Pd6InSn (P-6m2)

Pd6InSn was derived from Ni6InSn (P-6m2) by replacing Ni by Pd.

How was it computed?
Structure relaxed by r2SCAN in the program VASP. Also run on that structure: RPA@r2SCAN (VASP). Relaxed separately: PBEsol (VASP) and the machine-learned potential MACE-MPA-0.

Computing times, on virtual CPUs of a shared Intel Xeon server
Method | k-points | One run
r2SCAN (VASP) | 8×8×9 | not given
r2SCAN (GPAW) | 8×8×9 | 5.5 min on 8 CPUs
PBEsol (VASP) | 8×8×9 | not given
OFR2 (VASP) | 8×8×9 | not given
RPA@r2SCAN (VASP) | n/a | not given
MACE-MPA-0 | n/a | under 1 s on 1 CPU
One run is the wall time to compute the 8-atom cell from scratch, at fixed geometry with those k-points, plus any analysis of its bands, orbitals and charges, which differs between methods. The RPA's time for a cell covers about twenty starts of its program, on the primitive cell and several k-meshes, which count as one run.

The RPA's numerical error is about 5 meV per atom in a crystal with a clear gap and 15 in one without, or at times three times that, so it doesn't resolve smaller differences. The density of states is a broadened average over interpolated bands, and can be 20% or more from the value at the Fermi level itself.

Where are the atoms?
The crystal is hexagonal (P-6m2). Its primitive cell in fractional coordinates:
a, b, c = 5.693, 5.693, 4.58 Å; α, β, γ = 90°, 90°, 120°
Pd 0.5005 0.4995 0
Pd 0.9989 0.4995 0
Pd 0.5005 0.0011 0
Pd 0.8323 0.1677 0.5
Pd 0.3354 0.1677 0.5
Pd 0.8323 0.6646 0.5
In 0 0 0
Sn 0.3333 0.6667 0.5

What is known of its stability?
At 0 K, MACE-MPA-0 finds no imaginary vibration in a supercell of 64 atoms.

What does the calculation predict?
Property | Method and value
Formation energy (eV/atom) | r2SCAN gives −0.483, PBEsol gives −0.488, RPA@r2SCAN gives −0.539, MACE-MPA-0 gives −0.466
Volume per atom (Å³) | r2SCAN gives 16.07, PBEsol gives 15.67, MACE-MPA-0 gives 16.56
Bulk modulus (GPa) | MACE-MPA-0 gives 136
Density of states within 0.4 eV of E_F (states/eV per atom) | r2SCAN gives 0.46, PBEsol gives 0.55

It has no band gap in r2SCAN, and the states at the Fermi level are mainly Pd d.